Relaxed structures: Ti2TaVO8

In Ti2TaVO8, every O atom was replaced by S or Se. Each began in the structure of Ti2TaVO8, and the atoms and the lattice relaxed within its symmetry.

Ti2TaVS8 (Cmm2), spin-polarized, relaxed in PBEsol (Quantum ESPRESSO):
{"group": "Cmm2", "cell": {"a": 8.205, "b": 8.261, "c": 6.615}, "sites": [["S", "4d", 0.1987, 0.5, 0.7552], ["S", "4d", 0.2005, 0.5, 0.2452], ["S", "4e", 0, 0.2039, 0.4968], ["S", "4e", 0, 0.2071, 0.0027], ["Ta", "2a", 0, 0, 0.753], ["Ti", "2a", 0, 0, 0.2482], ["Ti", "2b", 0, 0.5, 0.4947], ["V", "2b", 0, 0.5, 0.0043]]}
